Computed properties of ReNiP (F-43m)

This crystal was derived from ReNiSb (F-43m; itself made from CuMnSb by substitution) by replacing Sb by P.

Method
Structure relaxed by PBEsol in the program VASP. Relaxed separately: the machine-learned potential MACE-MPA-0 and rSCAN (GPAW).

Computing times, on virtual CPUs of a shared server
Method | k-points | One run
PBEsol (VASP) | 10×10×10 | not given
rSCAN (GPAW) | 10×10×10 | 1.7 min on 2 CPUs
MACE-MPA-0 | n/a | under 1 s on 1 CPU
One run is the wall time to compute the 3-atom cell from scratch, at fixed geometry with those k-points, plus any analysis of its bands, orbitals and charges, which differs between methods.

A machine-learned potential finds that this structure, once disturbed, distorts and gains at least 744 meV per atom. The density of states is a broadened average over interpolated bands, and can be 20% or more from the value at the Fermi level itself. The properties listed below are for a state with no moment on Ni. The formation energy's elemental references include orthorhombic P. The Fermi velocity is from interpolated bands, which at times puts it 10 to 20% too low.

Properties
Property | Method and value
Formation energy (eV/atom) | PBEsol gives 0.530, MACE-MPA-0 gives 0.582
Volume per atom (Å³) | PBEsol gives 13.55, MACE-MPA-0 gives 13.57, rSCAN gives 13.66
Density of states at E_F (states/eV per atom) | PBEsol gives 1.04, rSCAN gives 0.90
Highest phonon at Γ (cm⁻¹) | PBEsol gives 247, MACE-MPA-0 gives 213
Mean Fermi velocity (10⁵ m/s) | PBEsol gives 2.1, rSCAN gives 2.2

It has no band gap in PBEsol, and the states at the Fermi level are mainly Re d and Ni d.

Stability
At 0 K, PBEsol finds no imaginary vibration at the zone centre, though MACE-MPA-0 finds it unstable against strain. In PBEsol it is unstable against its elements.

Structure
data_ReNiP
_symmetry_space_group_name_H-M 'F-43m'
_symmetry_Int_Tables_number 216
_cell_length_a 5.458
_cell_length_b 5.458
_cell_length_c 5.458
_cell_angle_alpha 90
_cell_angle_beta 90
_cell_angle_gamma 90
loop_
_atom_site_label
_atom_site_fract_x
_atom_site_fract_y
_atom_site_fract_z
Ni1 0.25 0.25 0.25
P1 0 0 0
Re1 0 0 0.5